Relaxed structures: ScInN2

In ScInN2, one N atom in 16 (next to 2 In and 4 Sc) was replaced by C, O or S. All runs used one cell of 32 atoms, in which the atoms and the lattice relaxed.

C substituting for N (next to 2 In and 4 Sc) in ScInN2 (C2/m), 1 in 16, spin-polarized, relaxed in PBEsol:
{"group": "P-1", "cell": {"a": 7.241, "b": 7.248, "c": 8.495, "alpha": 89.53, "beta": 65.3, "gamma": 72.37}, "sites": [["C", "1a", 0, 0, 0], ["In", "2i", 0.0614, 0.2771, 0.9105], ["In", "2i", 0.063, 0.7805, 0.408], ["In", "2i", 0.4351, 0.471, 0.8416], ["In", "2i", 0.4385, 0.9694, 0.34], ["N", "1g", 0, 0.5, 0.5], ["N", "2i", 0.1227, 0.066, 0.3036], ["N", "2i", 0.1233, 0.5595, 0.8025], ["N", "2i", 0.2518, 0.1231, 0.6212], ["N", "2i", 0.2528, 0.6232, 0.1264], ["N", "2i", 0.3779, 0.1852, 0.947], ["N", "2i", 0.3782, 0.6831, 0.4454], ["N", "2i", 0.4987, 0.2508, 0.2507], ["Sc", "2i", 0.1869, 0.347, 0.219], ["Sc", "2i", 0.1906, 0.8436, 0.7143], ["Sc", "2i", 0.3116, 0.4038, 0.5319], ["Sc", "2i", 0.3152, 0.9026, 0.0321]]}

O substituting for N (next to 2 In and 4 Sc) in ScInN2 (C2/m), 1 in 16, relaxed in PBEsol:
{"group": "P-1", "cell": {"a": 7.213, "b": 7.261, "c": 8.486, "alpha": 89.99, "beta": 65.33, "gamma": 72.2}, "sites": [["In", "2i", 0.0627, 0.7813, 0.4076], ["In", "2i", 0.0657, 0.2884, 0.905], ["In", "2i", 0.4362, 0.9699, 0.3423], ["In", "2i", 0.4387, 0.4701, 0.8412], ["N", "1g", 0, 0.5, 0.5], ["N", "2i", 0.1231, 0.5716, 0.8065], ["N", "2i", 0.1232, 0.0656, 0.3039], ["N", "2i", 0.2481, 0.6277, 0.1229], ["N", "2i", 0.2483, 0.1253, 0.6294], ["N", "2i", 0.3754, 0.1815, 0.9457], ["N", "2i", 0.3757, 0.6847, 0.4463], ["N", "2i", 0.5, 0.7504, 0.75], ["O", "1a", 0, 0, 0], ["Sc", "2i", 0.1867, 0.3424, 0.2226], ["Sc", "2i", 0.1931, 0.8406, 0.7143], ["Sc", "2i", 0.3109, 0.4061, 0.5287], ["Sc", "2i", 0.3187, 0.9024, 0.0298]]}

S substituting for N (next to 2 In and 4 Sc) in ScInN2 (C2/m), 1 in 16, relaxed in PBEsol:
{"group": "P-1", "cell": {"a": 7.297, "b": 7.329, "c": 8.592, "alpha": 89.94, "beta": 65.3, "gamma": 72.29}, "sites": [["In", "2i", 0.0616, 0.7827, 0.4046], ["In", "2i", 0.0717, 0.3014, 0.8964], ["In", "2i", 0.4381, 0.4769, 0.8403], ["In", "2i", 0.4398, 0.971, 0.3403], ["N", "1g", 0, 0.5, 0.5], ["N", "2i", 0.1242, 0.0657, 0.3078], ["N", "2i", 0.1265, 0.5714, 0.8009], ["N", "2i", 0.2496, 0.6232, 0.1245], ["N", "2i", 0.2525, 0.1248, 0.6234], ["N", "2i", 0.3725, 0.1855, 0.9453], ["N", "2i", 0.3801, 0.681, 0.4401], ["N", "2i", 0.4947, 0.2511, 0.2521], ["S", "1a", 0, 0, 0], ["Sc", "2i", 0.1833, 0.3399, 0.2246], ["Sc", "2i", 0.2043, 0.8328, 0.6953], ["Sc", "2i", 0.3086, 0.405, 0.5261], ["Sc", "2i", 0.3366, 0.8902, 0.0335]]}
